Relaxed structures: Hf5Te4

The amount of Mo in Hf5Te4 was varied, by putting it in place of one Hf atom (12-fold site) in cells of 27, 18 and 9 atoms. In each cell the atoms and the lattice relaxed.

Mo substituting for Hf (12-fold site) in Hf5Te4 (I4/m), 6.67% Mo, relaxed in r2SCAN:
{"group": "I4/m", "cell": {"a": 10.605, "c": 11.49}, "sites": [["Hf", "4e", 0, 0, 0.3351], ["Hf", "8h", 0.1314, 0.19, 0.5], ["Hf", "16i", 0.1262, 0.1845, 0.1628], ["Mo", "2a", 0, 0, 0], ["Te", "8h", 0.0521, 0.7139, 0], ["Te", "16i", 0.0547, 0.716, 0.3329]]}

Mo substituting for Hf (12-fold site) in Hf5Te4 (I4/m), 6.67% Mo, relaxed in PBEsol:
{"group": "I4/m", "cell": {"a": 10.492, "c": 11.306}, "sites": [["Hf", "4e", 0, 0, 0.335], ["Hf", "8h", 0.1329, 0.1898, 0.5], ["Hf", "16i", 0.128, 0.1846, 0.1632], ["Mo", "2a", 0, 0, 0], ["Te", "8h", 0.0503, 0.7112, 0], ["Te", "16i", 0.0525, 0.7127, 0.333]]}

Mo substituting for Hf (12-fold site) in Hf5Te4 (I4/m), 10% Mo, relaxed in r2SCAN:
18
Lattice="0.0017 -0.0028 -7.6916 -5.284 5.2817 1.9261 5.2832 5.2818 1.9237" pbc="T T T"
Hf 1.327 1.947 -5.809
Te 2.261 4.7 -5.757
Hf -3.328 3.977 -3.88
Hf 3.335 6.607 -3.882
Hf 0.001 -0.001 -3.846
Te -0.593 2.995 -3.845
Te 0.581 7.54 -3.838
Hf -1.301 8.613 -1.957
Hf 1.302 1.948 -1.885
Te 2.289 4.684 -1.932
Te -2.288 5.876 -1.91
Mo 0 0 0
Te -0.58 3.021 -0.004
Hf -3.334 3.954 0.04
Hf 3.329 6.584 0.038
Te 0.594 7.566 0.003
Te -2.26 5.86 1.915
Hf -1.326 8.613 1.967

Mo substituting for Hf (12-fold site) in Hf5Te4 (I4/m), 10% Mo, relaxed in PBEsol:
18
Lattice="0.002 -0.002 -7.5592 -5.2236 5.2231 1.8926 5.2248 5.2253 1.8898" pbc="T T T"
Hf 1.345 1.93 -5.705
Te 2.201 4.678 -5.659
Hf 0.001 -0.001 -3.78
Te -0.553 2.997 -3.78
Hf -3.288 3.902 -3.813
Hf 3.294 6.566 -3.816
Te 0.547 7.43 -3.774
Hf 1.323 1.931 -1.855
Te 2.225 4.669 -1.9
Te -2.222 5.778 -1.877
Hf -1.32 8.516 -1.921
Mo 0 0 0
Te -0.544 3.017 -0.003
Hf -3.291 3.881 0.039
Hf 3.291 6.544 0.036
Te 0.556 7.45 0.003
Te -2.198 5.768 1.883
Hf -1.342 8.517 1.928

Mo substituting for Hf (12-fold site) in Hf5Te4 (I4/m), 20% Mo, relaxed in r2SCAN:
{"group": "I4/m", "cell": {"a": 10.491, "c": 3.861}, "sites": [["Hf", "8h", 0.1174, 0.8185, 0.5], ["Mo", "2a", 0, 0, 0], ["Te", "8h", 0.0593, 0.2844, 0]]}

Mo substituting for Hf (12-fold site) in Hf5Te4 (I4/m), 20% Mo, relaxed in PBEsol:
{"group": "I4/m", "cell": {"a": 10.376, "c": 3.784}, "sites": [["Hf", "8h", 0.1215, 0.8178, 0.5], ["Mo", "2a", 0, 0, 0], ["Te", "8h", 0.0556, 0.2878, 0]]}
